Relaxed structures: Pt2GeSi

Biaxial strain was applied to Pt2GeSi in the (010) plane. Positive strain is tensile. Indices refer to the conventional cell of the ordered crystal (Pmn21). The atoms and the rest of the lattice relaxed, so that the only stress is the imposed one.

Pt2GeSi (Pmn21), -0.5% biaxial strain in the (010) plane, relaxed in PBEsol (VASP):
{"group": "Pmn2_1", "cell": {"a": 3.609, "b": 5.744, "c": 5.969}, "sites": [["Ge", "2a", 0, 0.9346, 0.4155], ["Pt", "2a", 0, 0.2623, 0.6914], ["Pt", "2a", 0, 0.7394, 0.808], ["Si", "2a", 0, 0.4313, 0.0851]]}

Pt2GeSi (Pmn21), +0.5% biaxial strain in the (010) plane, relaxed in PBEsol (VASP):
{"group": "Pmn2_1", "cell": {"a": 3.645, "b": 5.678, "c": 6.029}, "sites": [["Ge", "2a", 0, 0.9333, 0.4147], ["Pt", "2a", 0, 0.26, 0.6912], ["Pt", "2a", 0, 0.7394, 0.8078], ["Si", "2a", 0, 0.4325, 0.0862]]}

Pt2GeSi (Pmn21), +1% biaxial strain in the (010) plane, other dimensions held, relaxed in PBEsol (VASP):
{"group": "Pmn2_1", "cell": {"a": 3.663, "b": 5.71, "c": 6.059}, "sites": [["Ge", "2a", 0, 0.9343, 0.4146], ["Pt", "2a", 0, 0.2586, 0.6919], ["Pt", "2a", 0, 0.7374, 0.8071], ["Si", "2a", 0, 0.4336, 0.0864]]}
